Relaxed structures: Ba3Lu4O9

In Ba3Lu4O9, every Ba atom was replaced by Ca or Sr. Each began in the structure of Ba3Lu4O9, and the atoms and the lattice relaxed within its symmetry.

Ba3Lu4O9 (R32), relaxed in r2SCAN+D3(BJ)-ATM:
{"group": "R32", "cell": {"a": 5.984, "c": 24.836}, "sites": [["Ba", "3a", 0, 0, 0], ["Ba", "6c", 0, 0, 0.4185], ["Lu", "6c", 0, 0, 0.157], ["Lu", "6c", 0, 0, 0.282], ["O", "9d", 0, 0.5498, 0], ["O", "18f", 0.012, 0.461, 0.4436]]}

Ca3Lu4O9 (R32), unstable to distortion according to a learned potential, relaxed in PBEsol:
{"group": "R32", "cell": {"a": 5.684, "c": 24.371}, "sites": [["Ca", "3a", 0, 0, 0], ["Ca", "6c", 0, 0, 0.4099], ["Lu", "6c", 0, 0, 0.1543], ["Lu", "6c", 0, 0, 0.2811], ["O", "9d", 0, 0.6084, 0], ["O", "18f", 0.0159, 0.3888, 0.4435]]}

Ca3Lu4O9 (R32), unstable to distortion according to a learned potential, relaxed in r2SCAN:
{"group": "R32", "cell": {"a": 5.71, "c": 24.474}, "sites": [["Ca", "3a", 0, 0, 0], ["Ca", "6c", 0, 0, 0.4097], ["Lu", "6c", 0, 0, 0.1543], ["Lu", "6c", 0, 0, 0.2811], ["O", "9d", 0, 0.6077, 0], ["O", "18f", 0.0155, 0.3895, 0.4434]]}

Ca3Lu4O9 (R32), unstable to distortion according to a learned potential, relaxed in r2SCAN+D3(BJ)-ATM:
{"group": "R32", "cell": {"a": 5.696, "c": 24.412}, "sites": [["Ca", "3a", 0, 0, 0], ["Ca", "6c", 0, 0, 0.4097], ["Lu", "6c", 0, 0, 0.1544], ["Lu", "6c", 0, 0, 0.2811], ["O", "9d", 0, 0.6078, 0], ["O", "18f", 0.0154, 0.3891, 0.4434]]}

Sr3Lu4O9 (R32), relaxed in PBEsol:
{"group": "R32", "cell": {"a": 5.834, "c": 24.563}, "sites": [["Lu", "6c", 0, 0, 0.1557], ["Lu", "6c", 0, 0, 0.2816], ["O", "9d", 0, 0.5848, 0], ["O", "18f", 0.0139, 0.4167, 0.4436], ["Sr", "3a", 0, 0, 0], ["Sr", "6c", 0, 0, 0.4132]]}

Sr3Lu4O9 (R32), relaxed in r2SCAN:
{"group": "R32", "cell": {"a": 5.865, "c": 24.673}, "sites": [["Lu", "6c", 0, 0, 0.1558], ["Lu", "6c", 0, 0, 0.2816], ["O", "9d", 0, 0.5832, 0], ["O", "18f", 0.0135, 0.4187, 0.4435], ["Sr", "3a", 0, 0, 0], ["Sr", "6c", 0, 0, 0.4133]]}

Sr3Lu4O9 (R32), relaxed in r2SCAN+D3(BJ)-ATM:
{"group": "R32", "cell": {"a": 5.852, "c": 24.611}, "sites": [["Lu", "6c", 0, 0, 0.1558], ["Lu", "6c", 0, 0, 0.2817], ["O", "9d", 0, 0.5834, 0], ["O", "18f", 0.0134, 0.4184, 0.4435], ["Sr", "3a", 0, 0, 0], ["Sr", "6c", 0, 0, 0.4134]]}

Sr3Lu4O9 (R32), held on the lattice of Ba3Lu4O9, relaxed in HSE06:
{"group": "R32", "cell": {"a": 6.008, "c": 24.954}, "sites": [["Lu", "6c", 0, 0, 0.1548], ["Lu", "6c", 0, 0, 0.2812], ["O", "9d", 0, 0.5856, 0], ["O", "18f", 0.0154, 0.4206, 0.4437], ["Sr", "3a", 0, 0, 0], ["Sr", "6c", 0, 0, 0.4119]]}

Sr3Lu4O9 (R32), held on the lattice of Ba3Lu4O9, relaxed in PBEsol:
{"group": "R32", "cell": {"a": 5.961, "c": 24.754}, "sites": [["Lu", "6c", 0, 0, 0.1549], ["Lu", "6c", 0, 0, 0.2813], ["O", "9d", 0, 0.5846, 0], ["O", "18f", 0.0148, 0.4205, 0.4436], ["Sr", "3a", 0, 0, 0], ["Sr", "6c", 0, 0, 0.4124]]}

Sr3Lu4O9 (R32), held on the lattice of Ba3Lu4O9, relaxed in r2SCAN:
{"group": "R32", "cell": {"a": 5.999, "c": 24.893}, "sites": [["Lu", "6c", 0, 0, 0.1549], ["Lu", "6c", 0, 0, 0.2813], ["O", "9d", 0, 0.5828, 0], ["O", "18f", 0.0145, 0.4228, 0.4436], ["Sr", "3a", 0, 0, 0], ["Sr", "6c", 0, 0, 0.4124]]}

Sr3Lu4O9 (R32), held on the lattice of Ba3Lu4O9, relaxed in r2SCAN+D3(BJ)-ATM:
{"group": "R32", "cell": {"a": 5.983, "c": 24.843}, "sites": [["Lu", "6c", 0, 0, 0.155], ["Lu", "6c", 0, 0, 0.2814], ["O", "9d", 0, 0.583, 0], ["O", "18f", 0.0144, 0.4222, 0.4435], ["Sr", "3a", 0, 0, 0], ["Sr", "6c", 0, 0, 0.4126]]}
